Relaxed structures: InN

Films of InN with (11-20) faces were cut to different thicknesses. Each has the bulk's composition, and bare surfaces. The in-plane lattice was held at the bulk's, and all atoms relaxed.

The (11-20) surface of InN (P63mc), 3.5 Å film, relaxed in LDA (Quantum ESPRESSO):
8
Lattice="5.6547 0 0 0 6.0593 0 0 0 14.7475" pbc="T T F"
N 3.592 1.025 6.479
N 0.765 5.034 6.479
In 5.568 0.786 6.858
In 2.741 5.273 6.858
In 2.741 2.244 7.89
In 5.568 3.816 7.89
N 0.765 2.004 8.269
N 3.592 4.055 8.269

The (11-20) surface of InN (P63mc), 5.2 Å film, relaxed in LDA (Quantum ESPRESSO):
12
Lattice="5.6547 0 0 0 6.0593 0 0 0 16.495" pbc="T T F"
N 3.546 1.059 6.466
N 0.719 5 6.466
In 5.565 0.827 6.647
In 2.738 5.232 6.647
N 0.733 2.008 8.247
In 2.872 2.047 8.247
In 0.044 4.013 8.247
N 3.56 4.051 8.247
In 5.565 0.827 9.848
In 2.738 5.232 9.848
N 3.546 1.059 10.029
N 0.719 5 10.029

The (11-20) surface of InN (P63mc), 7.0 Å film, relaxed in LDA (Quantum ESPRESSO):
16
Lattice="5.6547 0 0 0 6.0593 0 0 0 18.2425" pbc="T T F"
N 3.543 1.042 6.469
N 0.716 5.017 6.469
In 5.556 0.831 6.702
In 2.728 5.228 6.702
In 2.851 2.045 8.184
In 0.023 4.014 8.184
N 0.717 2.011 8.252
N 3.545 4.048 8.252
N 3.545 1.018 9.99
N 0.717 5.041 9.99
In 0.023 0.985 10.058
In 2.851 5.075 10.058
In 2.728 2.199 11.54
In 5.556 3.861 11.54
N 0.716 1.987 11.774
N 3.543 4.072 11.774
